Computed properties of Al3NPAs (Imm2)

Al3NPAs was built from In3NPAs (Imm2; itself made from InAs by substitution) by replacing In by Al.

VASP relaxed the cell in PBEsol, with PBE PAW potentials (N, Al, P, As), a 520 eV cutoff, Gaussian smearing of 0.02 eV. That geometry also served for SCAN (VASP). A copy was also relaxed with the machine-learned potential PET-OMAD-S.

Computing times, on virtual CPUs of a shared server
Method | k-points | One run
PBEsol (VASP) | 7×7×7 | 52 s on 1 CPU
SCAN (VASP) | 7×7×7 | 3 min on 1 CPU
PET-OMAD-S | n/a | under 1 s on 1 CPU
One run is the wall time to compute the 6-atom cell from scratch, at fixed geometry with those k-points, plus any analysis of its bands, orbitals and charges, which differs between methods.

The formation energy's elemental references include orthorhombic P.

data_Al3NPAs
_symmetry_space_group_name_H-M 'Imm2'
_symmetry_Int_Tables_number 44
_cell_length_a 3.688
_cell_length_b 3.693
_cell_length_c 15.019
_cell_angle_alpha 90
_cell_angle_beta 90
_cell_angle_gamma 90
loop_
_atom_site_label
_atom_site_fract_x
_atom_site_fract_y
_atom_site_fract_z
N1 0 0 0.664
P1 0 0 0.0154
As1 0 0 0.3206
Al1 0 0.5 0.4211
Al2 0.5 0 0.219
Al3 0 0.5 0.1098

At 0 K, PET-OMAD-S finds no imaginary vibration in a supercell of 24 atoms.

Property | Method and value
Band gap (eV) | PBEsol gives 0.42, SCAN gives 0.80
Formation energy (eV/atom) | PBEsol gives −0.578, PET-OMAD-S gives −0.574
Volume per atom (Å³) | PBEsol gives 17.05, PET-OMAD-S gives 17.08
Bulk modulus (GPa) | PET-OMAD-S gives 100
Harmonic-mean electron mass (m_e) | PBEsol gives 0.155, SCAN gives 0.205

In PBEsol the gap is direct; the valence edge is mainly As p and P p.